Relaxed structures: Ga2NAs

In Ga2NAs, every As atom was replaced by P or Sb. Each began in the structure of Ga2NAs, and the atoms and the lattice relaxed within its symmetry.

Ga2NSb (P3m1), unstable to distortion according to a learned potential, relaxed in PBE (VASP):
{"group": "P3m1", "cell": {"a": 3.768, "c": 12.994}, "sites": [["Ga", "1a", 0, 0, 0.3134], ["Ga", "1a", 0, 0, 0.6826], ["Ga", "1c", "2/3", "1/3", 0.4954], ["Ga", "1c", "2/3", "1/3", 0.9934], ["N", "1a", 0, 0, 0.5334], ["N", "1c", "2/3", "1/3", 0.3441], ["Sb", "1a", 0, 0, 0.0979], ["Sb", "1c", "2/3", "1/3", 0.7897]]}

Ga2NSb (P3m1), held on the lattice of Ga2NAs, relaxed in PBE (VASP):
{"group": "P3m1", "cell": {"a": 3.646, "c": 12.072}, "sites": [["Ga", "1a", 0, 0, 0.3188], ["Ga", "1a", 0, 0, 0.6807], ["Ga", "1c", "2/3", "1/3", 0.4977], ["Ga", "1c", "2/3", "1/3", 0.9957], ["N", "1a", 0, 0, 0.5235], ["N", "1c", "2/3", "1/3", 0.339], ["Sb", "1a", 0, 0, 0.1041], ["Sb", "1c", "2/3", "1/3", 0.7906]]}
